Relaxed structures: Na2Se

One point defect at a time was put into Na2Se: Na vacancy; H interstitial. The perfect cell has 24 atoms. Its lattice was held, and the atoms relaxed.

A neutral Na vacancy in Na2Se (Fm-3m), 24-atom cell, spin-polarized, relaxed in r2SCAN (VASP):
{"group": "F-43m", "cell": {"a": 13.556}, "sites": [["Na", "4a", 0, 0, 0], ["Na", "4b", 0, 0, 0.5], ["Na", "4c", 0.25, 0.25, 0.25], ["Na", "24f", 0, 0, 0.2493], ["Na", "24g", 0.008, 0.25, 0.75], ["Se", "16e", 0.1214, 0.1214, 0.6214], ["Se", "16e", 0.125, 0.375, 0.375]]}

A neutral Na vacancy in Na2Se (Fm-3m), 24-atom cell, spin-polarized, relaxed in PBEsol (GPAW):
{"group": "F-43m", "cell": {"a": 13.543}, "sites": [["Na", "4a", 0, 0, 0], ["Na", "4b", 0, 0, 0.5], ["Na", "4c", 0.25, 0.25, 0.25], ["Na", "24f", 0, 0, 0.2492], ["Na", "24g", 0.0101, 0.25, 0.75], ["Se", "16e", 0.1213, 0.1213, 0.6213], ["Se", "16e", 0.125, 0.125, 0.125]]}

A neutral H interstitial in Na2Se (Fm-3m), 24-atom cell, spin-polarized, relaxed in r2SCAN (VASP):
{"group": "I4mm", "cell": {"a": 9.585, "c": 13.556}, "sites": [["H", "2a", 0, 0, 0.3416], ["Na", "8d", 0, 0.248, 0.1246], ["Na", "8d", 0, 0.2485, 0.3703], ["Na", "8d", 0, 0.2492, 0.8743], ["Na", "8d", 0, 0.2544, 0.6248], ["Se", "2a", 0, 0, 0.5037], ["Se", "2a", 0, 0, 0.999], ["Se", "4b", 0, 0.5, 0.4978], ["Se", "8c", 0.2479, 0.2479, 0.7481]]}

A neutral H interstitial in Na2Se (Fm-3m), 24-atom cell, spin-polarized, relaxed in PBEsol (GPAW):
{"group": "I4mm", "cell": {"a": 9.577, "c": 13.543}, "sites": [["H", "2a", 0, 0, 0.3469], ["Na", "8d", 0, 0.2475, 0.1245], ["Na", "8d", 0, 0.249, 0.8738], ["Na", "8d", 0, 0.2496, 0.37], ["Na", "8d", 0, 0.2544, 0.6249], ["Se", "2a", 0, 0, 0.503], ["Se", "2a", 0, 0, 0.9986], ["Se", "4b", 0, 0.5, 0.4977], ["Se", "8c", 0.248, 0.248, 0.7479]]}
